Relaxed structures: AlN

The amount of C in AlN was varied, by putting it in place of one N atom in cells of 72, 48 and 32 atoms. In each cell the atoms and the lattice relaxed.

C substituting for N in AlN (P63mc), 2.78% C, spin-polarized, relaxed in PBEsol:
{"group": "P3m1", "cell": {"a": 9.372, "c": 9.95}, "sites": [["Al", "1a", 0, 0, 0.2451], ["Al", "1a", 0, 0, 0.746], ["Al", "1b", "1/3", "2/3", 0.2501], ["Al", "1b", "1/3", "2/3", 0.7488], ["Al", "1c", "2/3", "1/3", 0.2494], ["Al", "1c", "2/3", "1/3", 0.7496], ["Al", "3d", 0.222, 0.4439, 0.4988], ["Al", "3d", 0.2222, 0.1111, 0.9978], ["Al", "3d", 0.2223, 0.4447, 0.9996], ["Al", "3d", 0.2299, 0.1149, 0.4986], ["Al", "3d", 0.5557, 0.1114, 0.9993], ["Al", "3d", 0.5557, 0.1114, 0.4997], ["Al", "6e", 0.0001, 0.3341, 0.2497], ["Al", "6e", 0.0005, 0.3342, 0.7495], ["C", "1a", 0, 0, 0.449], ["N", "1a", 0, 0, 0.9394], ["N", "1b", "1/3", "2/3", 0.4411], ["N", "1b", "1/3", "2/3", 0.9405], ["N", "1c", "2/3", "1/3", 0.441], ["N", "1c", "2/3", "1/3", 0.9407], ["N", "3d", 0.2222, 0.4444, 0.6906], ["N", "3d", 0.2223, 0.4445, 0.1909], ["N", "3d", 0.2228, 0.1114, 0.1903], ["N", "3d", 0.224, 0.112, 0.6919], ["N", "3d", 0.5556, 0.1113, 0.6912], ["N", "3d", 0.5557, 0.1114, 0.1902], ["N", "6e", 0.0002, 0.3336, 0.9409], ["N", "6e", 0.3366, 0.0002, 0.4404]]}

C substituting for N in AlN (P63mc), 4.17% C, spin-polarized, relaxed in PBEsol:
{"group": "R3", "cell": {"a": 10.839, "c": 14.913}, "sites": [["Al", "3a", 0, 0, 0.167], ["Al", "3a", 0, 0, 0.5032], ["Al", "3a", 0, 0, 0.8359], ["Al", "9b", 0, 0.3325, 0.6673], ["Al", "9b", 0.0002, 0.4998, 0.1668], ["Al", "9b", 0.001, 0.5002, 0.8339], ["Al", "9b", 0.0017, 0.8351, 0.0007], ["Al", "9b", 0.1604, 0.6668, 0.3344], ["Al", "9b", 0.1658, 0.1643, 0.3344], ["Al", "9b", 0.167, 0.3345, 0.8336], ["C", "3a", 0, 0, 0.7001], ["N", "3a", 0, 0, 0.0391], ["N", "3a", 0, 0, 0.3746], ["N", "9b", 0.0002, 0.3334, 0.5394], ["N", "9b", 0.0002, 0.4993, 0.706], ["N", "9b", 0.0006, 0.8333, 0.8723], ["N", "9b", 0.0042, 0.5024, 0.0396], ["N", "9b", 0.1653, 0.6671, 0.2058], ["N", "9b", 0.1661, 0.166, 0.2065], ["N", "9b", 0.1684, 0.8307, 0.7061]]}

C substituting for N in AlN (P63mc), 6.25% C, spin-polarized, relaxed in PBEsol:
32
Lattice="0 -5.4306 -4.9626 0 5.4348 -4.9672 6.2733 -0.0021 4.9649" pbc="T T T"
Al 1.568 0.91 -7.491
N 3.147 -1.841 -5.551
C 1.568 0.908 -5.465
Al 0.009 -3.636 -4.985
Al 1.568 -0.966 -4.973
Al 4.686 -0.889 -4.974
Al 3.192 1.85 -4.983
N 3.139 -3.621 -3.067
N 1.568 -0.923 -3.053
N 4.704 -0.901 -3.068
N 3.147 1.82 -3.065
N 6.271 1.812 -3.069
N 1.568 4.526 -3.074
Al 3.144 -1.809 -2.483
Al 6.269 -1.806 -2.488
Al 1.568 0.905 -2.527
Al 4.704 0.903 -2.487
Al 3.141 3.627 -2.491
N 4.73 -4.525 -0.587
N 3.161 -1.778 -0.584
N 6.263 -1.843 -0.586
N 1.568 0.898 -0.601
N 4.68 0.908 -0.589
N 6.249 3.655 -0.586
Al 1.568 -0.912 -0.027
Al 4.724 -0.891 -0.009
Al 3.128 1.794 -0.022
Al 6.218 1.848 -0.019
N 4.706 -0.903 1.897
N 6.263 1.818 1.9
Al 6.265 -1.811 2.482
Al 4.706 0.901 2.478
